Relaxed structures: YRh4Si2

One point defect at a time was put into YRh4Si2: Si vacancy; Rh-on-Si antisite; Y vacancy. The perfect cell has 28 atoms. Its lattice was held, and the atoms relaxed.

YRh4Si2 (P42/mnm), relaxed in r2SCAN:
{"group": "P4_2/mnm", "cell": {"a": 7.594, "c": 3.733}, "sites": [["Rh", "8i", 0.0727, 0.3296, 0.5], ["Si", "4f", 0.2295, 0.7705, 0.5], ["Y", "2a", 0, 0, 0]]}

YRh4Si2 (P42/mnm), relaxed in PBEsol:
{"group": "P4_2/mnm", "cell": {"a": 7.526, "c": 3.741}, "sites": [["Rh", "8i", 0.0745, 0.3321, 0.5], ["Si", "4f", 0.2286, 0.7714, 0.5], ["Y", "2a", 0, 0, 0]]}

A neutral Si vacancy in YRh4Si2 (P42/mnm), 28-atom cell, relaxed in r2SCAN:
{"group": "Amm2", "cell": {"a": 7.465, "b": 10.74, "c": 10.74}, "sites": [["Rh", "4d", 0, 0.2015, 0.6291], ["Rh", "4d", 0, 0.2045, 0.367], ["Rh", "4e", 0.5, 0.1999, 0.3709], ["Rh", "4e", 0.5, 0.2049, 0.6294], ["Rh", "8f", 0.2478, 0.1283, 0.2015], ["Rh", "8f", 0.2515, 0.1282, 0.7991], ["Si", "2a", 0, 0, 0.7365], ["Si", "2b", 0.5, 0, 0.2703], ["Si", "2b", 0.5, 0, 0.7225], ["Si", "8f", 0.2481, 0.2291, 0.9997], ["Y", "2a", 0, 0, 0.0256], ["Y", "2b", 0.5, 0, 0.9971], ["Y", "4c", 0.241, 0, 0.4913]]}

A neutral Si vacancy in YRh4Si2 (P42/mnm), 28-atom cell, relaxed in PBEsol:
{"group": "Amm2", "cell": {"a": 7.482, "b": 10.643, "c": 10.643}, "sites": [["Rh", "4d", 0, 0.2033, 0.6293], ["Rh", "4d", 0, 0.2052, 0.3669], ["Rh", "4e", 0.5, 0.2019, 0.3705], ["Rh", "4e", 0.5, 0.2075, 0.6299], ["Rh", "8f", 0.2471, 0.1281, 0.2036], ["Rh", "8f", 0.2513, 0.1287, 0.7969], ["Si", "2a", 0, 0, 0.7357], ["Si", "2b", 0.5, 0, 0.2714], ["Si", "2b", 0.5, 0, 0.7218], ["Si", "8f", 0.2482, 0.2284, 0.9997], ["Y", "2a", 0, 0, 0.0245], ["Y", "2b", 0.5, 0, 0.9972], ["Y", "4c", 0.2407, 0, 0.4919]]}

A neutral Rh-on-Si antisite in YRh4Si2 (P42/mnm), 28-atom cell, relaxed in r2SCAN:
{"group": "Amm2", "cell": {"a": 7.465, "b": 10.74, "c": 10.74}, "sites": [["Rh", "2a", 0, 0, 0.2788], ["Rh", "4d", 0, 0.2015, 0.626], ["Rh", "4d", 0, 0.2117, 0.3696], ["Rh", "4e", 0.5, 0.1995, 0.6267], ["Rh", "4e", 0.5, 0.2002, 0.3713], ["Rh", "8f", 0.2515, 0.1269, 0.7986], ["Rh", "8f", 0.2583, 0.1291, 0.1983], ["Si", "2a", 0, 0, 0.734], ["Si", "2b", 0.5, 0, 0.2735], ["Si", "2b", 0.5, 0, 0.7275], ["Si", "8f", 0.2506, 0.2287, 0.9995], ["Y", "2a", 0, 0, 0.0123], ["Y", "2b", 0.5, 0, 0.9994], ["Y", "4c", 0.246, 0, 0.5011]]}

A neutral Rh-on-Si antisite in YRh4Si2 (P42/mnm), 28-atom cell, relaxed in PBEsol:
{"group": "Amm2", "cell": {"a": 7.482, "b": 10.643, "c": 10.643}, "sites": [["Rh", "2a", 0, 0, 0.28], ["Rh", "4d", 0, 0.2032, 0.6264], ["Rh", "4d", 0, 0.2134, 0.3693], ["Rh", "4e", 0.5, 0.2019, 0.627], ["Rh", "4e", 0.5, 0.2025, 0.3707], ["Rh", "8f", 0.2516, 0.1273, 0.7963], ["Rh", "8f", 0.2573, 0.1294, 0.2007], ["Si", "2a", 0, 0, 0.7334], ["Si", "2b", 0.5, 0, 0.2744], ["Si", "2b", 0.5, 0, 0.7264], ["Si", "8f", 0.2507, 0.2277, 0.9994], ["Y", "2a", 0, 0, 0.0126], ["Y", "2b", 0.5, 0, 0.9994], ["Y", "4c", 0.2455, 0, 0.5008]]}

A neutral Y vacancy in YRh4Si2 (P42/mnm), 28-atom cell, relaxed in r2SCAN:
{"group": "Cmmm", "cell": {"a": 10.74, "b": 10.74, "c": 7.465}, "sites": [["Rh", "8p", 0.1992, 0.3694, 0], ["Rh", "8q", 0.2003, 0.373, 0.5], ["Rh", "16r", 0.13, 0.2028, 0.2535], ["Si", "4i", 0, 0.2483, 0], ["Si", "4j", 0, 0.2724, 0.5], ["Si", "8o", 0.2237, 0, 0.2421], ["Y", "2d", 0, 0, 0.5], ["Y", "4l", 0, 0.5, 0.2434]]}

A neutral Y vacancy in YRh4Si2 (P42/mnm), 28-atom cell, relaxed in PBEsol:
{"group": "Cmmm", "cell": {"a": 10.643, "b": 10.643, "c": 7.482}, "sites": [["Rh", "8p", 0.2009, 0.369, 0], ["Rh", "8q", 0.203, 0.3727, 0.5], ["Rh", "16r", 0.1304, 0.205, 0.2537], ["Si", "4i", 0, 0.2476, 0], ["Si", "4j", 0, 0.2735, 0.5], ["Si", "8o", 0.2224, 0, 0.242], ["Y", "2d", 0, 0, 0.5], ["Y", "4l", 0, 0.5, 0.2428]]}
